Relaxed structures: Ta6Ga5

In Ta6Ga5, one Ga atom in 20 (next to 8 Ta) was replaced by Al or Cd. All runs used one cell of 44 atoms, in which the atoms and the lattice relaxed.

Ta6Ga5 (P63/mmc), relaxed in r2SCAN:
{"group": "P6_3/mmc", "cell": {"a": 8.881, "c": 5.445}, "sites": [["Ga", "2a", 0, 0, 0], ["Ga", "2c", "1/3", "2/3", 0.25], ["Ga", "6h", 0.2057, 0.4115, 0.75], ["Ta", "6g", 0, 0.5, 0], ["Ta", "6h", 0.1529, 0.3059, 0.25]]}

Ta6Ga5 (P63/mmc), relaxed in PBEsol:
{"group": "P6_3/mmc", "cell": {"a": 8.835, "c": 5.418}, "sites": [["Ga", "2a", 0, 0, 0], ["Ga", "2c", "1/3", "2/3", 0.25], ["Ga", "6h", 0.2054, 0.4109, 0.75], ["Ta", "6g", 0, 0.5, 0], ["Ta", "6h", 0.1529, 0.3059, 0.25]]}

Ta6Ga5 (P63/mmc), relaxed in HSE06:
{"group": "P6_3/mmc", "cell": {"a": 8.893, "c": 5.45}, "sites": [["Ga", "2a", 0, 0, 0], ["Ga", "2c", "1/3", "2/3", 0.25], ["Ga", "6h", 0.2074, 0.4149, 0.75], ["Ta", "6g", 0, 0.5, 0], ["Ta", "6h", 0.1531, 0.3062, 0.25]]}

Al substituting for Ga (next to 8 Ta) in Ta6Ga5 (P63/mmc), 1 in 20, relaxed in r2SCAN:
{"group": "Amm2", "cell": {"a": 10.899, "b": 8.895, "c": 15.364}, "sites": [["Al", "2b", 0.5, 0, 0.2075], ["Ga", "2a", 0, 0, 0.2051], ["Ga", "2a", 0, 0, 0.6665], ["Ga", "2b", 0.5, 0, 0.6666], ["Ga", "4c", 0.1252, 0, 0], ["Ga", "4c", 0.2486, 0, 0.7953], ["Ga", "4c", 0.2548, 0, 0.3325], ["Ga", "4c", 0.3754, 0, 0.0004], ["Ga", "4d", 0, 0.1927, 0.3975], ["Ga", "4e", 0.5, 0.1883, 0.3956], ["Ga", "8f", 0.2488, 0.1913, 0.6028], ["Ta", "2a", 0, 0, 0.8472], ["Ta", "2b", 0.5, 0, 0.8474], ["Ta", "4c", 0.1252, 0, 0.4991], ["Ta", "4c", 0.2503, 0, 0.1529], ["Ta", "4c", 0.3751, 0, 0.5007], ["Ta", "4d", 0, 0.2297, 0.0762], ["Ta", "4e", 0.5, 0.2297, 0.0764], ["Ta", "8f", 0.1248, 0.2495, 0.2503], ["Ta", "8f", 0.2505, 0.2297, 0.924], ["Ta", "8f", 0.3748, 0.2477, 0.7496]]}

Al substituting for Ga (next to 8 Ta) in Ta6Ga5 (P63/mmc), 1 in 20, relaxed in PBEsol:
{"group": "Amm2", "cell": {"a": 10.846, "b": 8.849, "c": 15.285}, "sites": [["Al", "2b", 0.5, 0, 0.2076], ["Ga", "2a", 0, 0, 0.205], ["Ga", "2a", 0, 0, 0.6665], ["Ga", "2b", 0.5, 0, 0.6665], ["Ga", "4c", 0.1251, 0, 0], ["Ga", "4c", 0.2486, 0, 0.7956], ["Ga", "4c", 0.254, 0, 0.3326], ["Ga", "4c", 0.3754, 0, 0.0004], ["Ga", "4d", 0, 0.193, 0.3976], ["Ga", "4e", 0.5, 0.189, 0.3958], ["Ga", "8f", 0.2489, 0.1918, 0.6026], ["Ta", "2a", 0, 0, 0.8472], ["Ta", "2b", 0.5, 0, 0.8474], ["Ta", "4c", 0.1251, 0, 0.4991], ["Ta", "4c", 0.2501, 0, 0.1529], ["Ta", "4c", 0.3751, 0, 0.5006], ["Ta", "4d", 0, 0.2297, 0.0762], ["Ta", "4e", 0.5, 0.2299, 0.0762], ["Ta", "8f", 0.1248, 0.2496, 0.2503], ["Ta", "8f", 0.2504, 0.2296, 0.9239], ["Ta", "8f", 0.3748, 0.2476, 0.7496]]}

Al substituting for Ga (next to 8 Ta) in Ta6Ga5 (P63/mmc), 1 in 20, relaxed in HSE06:
{"group": "Amm2", "cell": {"a": 10.907, "b": 8.905, "c": 15.388}, "sites": [["Al", "2b", 0.5, 0, 0.2086], ["Ga", "2a", 0, 0, 0.2071], ["Ga", "2a", 0, 0, 0.6665], ["Ga", "2b", 0.5, 0, 0.6666], ["Ga", "4c", 0.1252, 0, 0], ["Ga", "4c", 0.2489, 0, 0.7934], ["Ga", "4c", 0.2535, 0, 0.3327], ["Ga", "4c", 0.3753, 0, 0.0003], ["Ga", "4d", 0, 0.1897, 0.3965], ["Ga", "4e", 0.5, 0.1865, 0.3951], ["Ga", "8f", 0.2491, 0.1887, 0.6037], ["Ta", "2a", 0, 0, 0.847], ["Ta", "2b", 0.5, 0, 0.8471], ["Ta", "4c", 0.1252, 0, 0.4993], ["Ta", "4c", 0.2503, 0, 0.1531], ["Ta", "4c", 0.3751, 0, 0.5005], ["Ta", "4d", 0, 0.2299, 0.0762], ["Ta", "4e", 0.5, 0.2298, 0.0765], ["Ta", "8f", 0.1248, 0.2497, 0.2502], ["Ta", "8f", 0.2503, 0.2299, 0.9238], ["Ta", "8f", 0.3749, 0.2483, 0.7497]]}

Cd substituting for Ga (next to 8 Ta) in Ta6Ga5 (P63/mmc), 1 in 20, relaxed in r2SCAN:
{"group": "Amm2", "cell": {"a": 10.933, "b": 8.94, "c": 15.332}, "sites": [["Cd", "2b", 0.5, 0, 0.2012], ["Ga", "2a", 0, 0, 0.2082], ["Ga", "2a", 0, 0, 0.6659], ["Ga", "2b", 0.5, 0, 0.6668], ["Ga", "4c", 0.1238, 0, 0.9987], ["Ga", "4c", 0.2473, 0, 0.7984], ["Ga", "4c", 0.2543, 0, 0.3317], ["Ga", "4c", 0.3752, 0, 0.0034], ["Ga", "4d", 0, 0.1934, 0.3979], ["Ga", "4e", 0.5, 0.1897, 0.3951], ["Ga", "8f", 0.2484, 0.1923, 0.6023], ["Ta", "2a", 0, 0, 0.8468], ["Ta", "2b", 0.5, 0, 0.8502], ["Ta", "4c", 0.1244, 0, 0.4991], ["Ta", "4c", 0.2422, 0, 0.1523], ["Ta", "4c", 0.3744, 0, 0.5], ["Ta", "4d", 0, 0.2289, 0.0769], ["Ta", "4e", 0.5, 0.2369, 0.072], ["Ta", "8f", 0.1247, 0.2497, 0.7504], ["Ta", "8f", 0.2513, 0.2297, 0.9247], ["Ta", "8f", 0.3737, 0.2427, 0.7501]]}

Cd substituting for Ga (next to 8 Ta) in Ta6Ga5 (P63/mmc), 1 in 20, relaxed in PBEsol:
{"group": "Amm2", "cell": {"a": 10.874, "b": 8.888, "c": 15.264}, "sites": [["Cd", "2b", 0.5, 0, 0.2009], ["Ga", "2a", 0, 0, 0.2079], ["Ga", "2a", 0, 0, 0.6659], ["Ga", "2b", 0.5, 0, 0.6668], ["Ga", "4c", 0.124, 0, 0.9987], ["Ga", "4c", 0.2473, 0, 0.7984], ["Ga", "4c", 0.2542, 0, 0.3319], ["Ga", "4c", 0.3751, 0, 0.0033], ["Ga", "4d", 0, 0.1941, 0.3981], ["Ga", "4e", 0.5, 0.1898, 0.3952], ["Ga", "8f", 0.2484, 0.1927, 0.6022], ["Ta", "2a", 0, 0, 0.8466], ["Ta", "2b", 0.5, 0, 0.8502], ["Ta", "4c", 0.1245, 0, 0.4991], ["Ta", "4c", 0.2424, 0, 0.1525], ["Ta", "4c", 0.3745, 0, 0.5001], ["Ta", "4d", 0, 0.2285, 0.077], ["Ta", "4e", 0.5, 0.2367, 0.0721], ["Ta", "8f", 0.1248, 0.2499, 0.7504], ["Ta", "8f", 0.2515, 0.2298, 0.9246], ["Ta", "8f", 0.3739, 0.2428, 0.75]]}

Cd substituting for Ga (next to 8 Ta) in Ta6Ga5 (P63/mmc), 1 in 20, relaxed in HSE06:
{"group": "Amm2", "cell": {"a": 10.945, "b": 8.953, "c": 15.348}, "sites": [["Cd", "2b", 0.5, 0, 0.2011], ["Ga", "2a", 0, 0, 0.2105], ["Ga", "2a", 0, 0, 0.666], ["Ga", "2b", 0.5, 0, 0.6668], ["Ga", "4c", 0.1235, 0, 0.9988], ["Ga", "4c", 0.2475, 0, 0.7967], ["Ga", "4c", 0.2531, 0, 0.3317], ["Ga", "4c", 0.3748, 0, 0.0035], ["Ga", "4d", 0, 0.1905, 0.3969], ["Ga", "4e", 0.5, 0.1881, 0.3945], ["Ga", "8f", 0.2487, 0.1899, 0.6032], ["Ta", "2a", 0, 0, 0.8467], ["Ta", "2b", 0.5, 0, 0.8501], ["Ta", "4c", 0.1243, 0, 0.4994], ["Ta", "4c", 0.2419, 0, 0.1525], ["Ta", "4c", 0.3743, 0, 0.4997], ["Ta", "4d", 0, 0.2293, 0.077], ["Ta", "4e", 0.5, 0.2373, 0.0717], ["Ta", "8f", 0.1246, 0.2494, 0.7503], ["Ta", "8f", 0.2511, 0.2301, 0.9247], ["Ta", "8f", 0.3737, 0.2433, 0.7504]]}
